Computed properties of BeHg2Zn2O5 (C2/m)

This crystal was derived from MgCd2Zn2Te5 (C2/m; itself made from ZnTe by substitution) by replacing Te by O, then replacing Cd by Hg, then replacing Mg by Be.

VASP relaxed the cell in PBE, with PBE PAW potentials (Be, O, Zn, Hg), a 520 eV cutoff, Gaussian smearing of 0.1 eV. A copy was also relaxed with the machine-learned potential MACE-MPA-0.

Computing times, on virtual CPUs of a shared server
Method | k-points | One run
PBE (VASP) | 8×8×6 | 2.6 min on 6 CPUs
MACE-MPA-0 | n/a | under 1 s on 1 CPU
One run is the wall time to compute the 10-atom cell from scratch, at fixed geometry with those k-points, plus any analysis of its bands, orbitals and charges, which differs between methods.

An atom moved by 0.9 Å as the cell relaxed, so its bonds may not be those that it was built with. The cell's proportions changed by 36% as it relaxed. A machine-learned potential finds that this structure, once disturbed, distorts and gains at least 96 meV per atom. The density of states is a broadened average over interpolated bands, and can be 20% or more from the value at the Fermi level itself.

The crystal is monoclinic (C2/m). Its primitive cell in extended XYZ format, in Å:
10
Lattice="-0.6163 2.0283 -6.0292 -0.6163 -2.0283 -6.0292 -4.7678 0 5.4138" pbc="T T T"
Be 0 0 0
Zn -2.482 0 -6.928
Zn -3.519 0 0.284
Hg -4.433 0 -2.996
Hg -1.567 0 -3.649
O -2.136 0 -8.914
O -3.865 0 2.269
O -1.563 0 -0.392
O -0.616 0 -6.029
O -4.437 0 -6.252

Property | Method and value
Formation energy (eV/atom) | PBE gives −0.929, MACE-MPA-0 gives −1.061
Volume per atom (Å³) | PBE gives 13.01, MACE-MPA-0 gives 13.33
Bulk modulus (GPa) | MACE-MPA-0 gives 65
Density of states at E_F (states/eV per atom) | PBE gives 0.16

It has no band gap in PBE, and the states at the Fermi level are mainly O p. Local-orbital AM05 in the program SIESTA disagrees on the volume per atom, giving 11.74 Å³.

At 0 K, MACE-MPA-0 finds it unstable, with imaginary vibration at the zone centre (down to 549i cm⁻¹).